Relaxed structures: B3N2P

In B3N2P, one N atom in 12 (site 2 of 2) was replaced by C, O or Si. All runs used one cell of 36 atoms, in which the atoms and the lattice relaxed.

B3N2P (R32), relaxed in PBE+D3(BJ) (VASP):
{"group": "R32", "cell": {"a": 4.435, "c": 26.264}, "sites": [["B", "9d", 0, 0.3235, 0], ["B", "9e", 0, 0.3333, 0.5], ["N", "3a", 0, 0, 0], ["N", "9e", 0, 0.6664, 0.5], ["P", "6c", 0, 0, 0.3768]]}

C substituting for N (site 2 of 2) in B3N2P (R32), 1 in 12, spin-polarized, relaxed in PBE+D3(BJ) (VASP):
36
Lattice="-0.0001 -7.6638 -0.0022 -6.6369 3.8318 0.0044 2.2167 -1.2798 -8.8297" pbc="T T T"
P -0.015 -2.563 -7.652
P -4.415 -2.54 -7.65
P -2.195 1.259 -7.65
B -0.735 -6.387 -4.415
N 0.739 -6.387 -4.416
B -2.947 -5.11 -4.415
N -1.472 -5.108 -4.415
B -5.159 -3.832 -4.413
N -3.684 -3.833 -4.413
B -0.734 -3.832 -4.415
N 0.741 -3.833 -4.417
B -2.947 -2.555 -4.413
N -1.473 -2.555 -4.413
B -5.159 -1.278 -4.413
N -3.684 -1.276 -4.413
B -0.734 -1.278 -4.413
N 0.741 -1.277 -4.415
B -2.947 0 -4.413
N -1.471 -0.001 -4.412
B -5.16 1.277 -4.412
N -3.685 1.277 -4.413
P 0.004 -2.574 -1.178
P -4.412 -2.541 -1.176
P -2.232 1.281 -1.175
B -0.748 -6.37 -0.001
B -2.929 -5.074 0
B -5.142 -3.833 0.001
N -2.213 -3.833 0
B -0.78 -3.833 -0.001
B -2.929 -2.592 0.001
B -0.748 -1.296 0
B -5.144 -1.246 0.002
N -4.425 -0.001 0.002
B -2.988 -0.001 0.002
C -0.001 -0.001 0
B -5.144 1.243 0.003

O substituting for N (site 2 of 2) in B3N2P (R32), 1 in 12, spin-polarized, relaxed in PBE+D3(BJ) (VASP):
36
Lattice="0.0001 -7.6484 -0.0034 -6.6239 3.8243 0.0069 2.2147 -1.2787 -8.7977" pbc="T T T"
B -0.764 -1.281 -8.794
P -4.406 -2.569 -7.617
P 0.015 -2.547 -7.621
P -2.215 1.27 -7.618
B -0.732 -6.373 -4.402
N 0.74 -6.373 -4.403
B -2.938 -5.099 -4.396
N -1.466 -5.097 -4.399
B -5.146 -3.823 -4.395
N -3.674 -3.825 -4.395
B -0.731 -3.823 -4.399
N 0.742 -3.825 -4.399
B -2.939 -2.549 -4.396
N -1.468 -2.549 -4.398
B -5.147 -1.274 -4.395
N -3.674 -1.273 -4.395
B -0.731 -1.275 -4.399
N 0.742 -1.273 -4.399
B -2.939 0.001 -4.395
N -1.466 0 -4.398
B -5.148 1.275 -4.392
N -3.676 1.276 -4.393
P -4.431 -2.555 -1.173
P 0.001 -2.539 -1.177
P -2.201 1.263 -1.173
B -0.738 -6.374 -0.003
B -2.927 -5.069 0
B -5.151 -3.826 0.003
N -2.21 -3.827 0
B -0.776 -3.826 0
B -2.926 -2.585 0
B -0.739 -1.28 0
B -5.138 -1.25 0.003
N -4.418 -0.003 0.003
O -0.001 -0.003 0
B -5.136 1.244 0.003

Si substituting for N (site 2 of 2) in B3N2P (R32), 1 in 12, spin-polarized, relaxed in PBE+D3(BJ) (VASP):
36
Lattice="-0.0507 -7.597 -0.2093 -6.5031 3.7546 0.4186 2.6477 -1.5287 -9.5922" pbc="T T T"
B -0.196 -1.472 -9.262
B -0.135 -4.25 -8.761
P -1.726 -6.531 -8.427
B -1.699 -4.566 -8.24
P 0.795 -2.696 -8.206
P -3.11 -3.409 -7.688
N 0.806 -6.662 -4.999
B -0.645 -6.675 -4.897
N 0.825 -4.129 -4.885
N -1.358 -5.41 -4.796
B -0.626 -4.142 -4.796
N 0.844 -1.596 -4.796
B -2.81 -5.424 -4.695
N -1.34 -2.878 -4.707
B -0.608 -1.61 -4.723
N -1.324 -0.346 -4.66
B -4.979 -4.173 -4.587
N -3.524 -4.161 -4.593
B -2.793 -2.892 -4.63
N -3.509 -1.626 -4.587
B -2.777 -0.358 -4.587
B -4.963 -1.639 -4.543
B -4.945 0.894 -4.451
N -3.492 0.906 -4.513
P -5.253 -2.172 -1.486
B -0.457 -5.283 -1.352
P -0.084 -2.188 -1.386
P -2.145 -6.289 -1.165
B -0.965 -3.77 -0.831
B -2.88 -4.989 0
N -2.153 -3.729 0
B -0.608 -1.052 0
B -5.032 1.32 0.088
Si -6.199 -3.229 0.209
B -5.009 -1.166 0.209
N -4.276 0.103 0.209
